Relaxed structures: NaO4Cl

In NaO4Cl, a fraction x of the Na atoms was replaced by Li. Every composition used one cell of 12 atoms with 2 of these sites, and the atoms and the lattice relaxed.

NaO4Cl (Cmcm), relaxed in PBE (VASP) (doubtful):
{"group": "Cmcm", "cell": {"a": 7.212, "b": 6.584, "c": 7.207}, "sites": [["Cl", "4c", 0, 0.1689, 0.25], ["Na", "4c", 0, 0.3352, 0.75], ["O", "8f", 0, 0.3001, 0.0864], ["O", "8g", 0.1643, 0.0387, 0.25]]}

NaO4Cl (Cmcm), relaxed in RPBE+D3 (GPAW):
{"group": "Cmcm", "cell": {"a": 7.132, "b": 6.675, "c": 7.233}, "sites": [["Cl", "4c", 0, 0.1681, 0.25], ["Na", "4c", 0, 0.3268, 0.75], ["O", "8f", 0, 0.2983, 0.0855], ["O", "8g", 0.1676, 0.0378, 0.25]]}

NaO4Cl (Cmcm), relaxed in SCAN (VASP):
{"group": "Cmcm", "cell": {"a": 6.957, "b": 6.303, "c": 6.95}, "sites": [["Cl", "4c", 0, 0.158, 0.25], ["Na", "4c", 0, 0.3449, 0.75], ["O", "8f", 0, 0.2924, 0.083], ["O", "8g", 0.1677, 0.024, 0.25]]}

NaLiO8Cl2 (Amm2), relaxed in RPBE+D3 (GPAW):
{"group": "Amm2", "cell": {"a": 6.901, "b": 6.98, "c": 6.657}, "sites": [["Cl", "2a", 0, 0, 0.1682], ["Cl", "2b", 0.5, 0, 0.8312], ["Li", "2b", 0.5, 0, 0.3327], ["Na", "2a", 0, 0, 0.673], ["O", "4c", 0.1733, 0, 0.2987], ["O", "4c", 0.3293, 0, 0.6991], ["O", "4d", 0, 0.1708, 0.0381], ["O", "4e", 0.5, 0.1716, 0.9614]]}

LiO4Cl (Cmcm), relaxed in PBE (VASP) (doubtful):
{"group": "Cmcm", "cell": {"a": 6.516, "b": 7.453, "c": 6.357}, "sites": [["Cl", "4c", 0, 0.1979, 0.25], ["Li", "4c", 0, 0.4007, 0.75], ["O", "8f", 0, 0.3161, 0.066], ["O", "8g", 0.1804, 0.0842, 0.25]]}
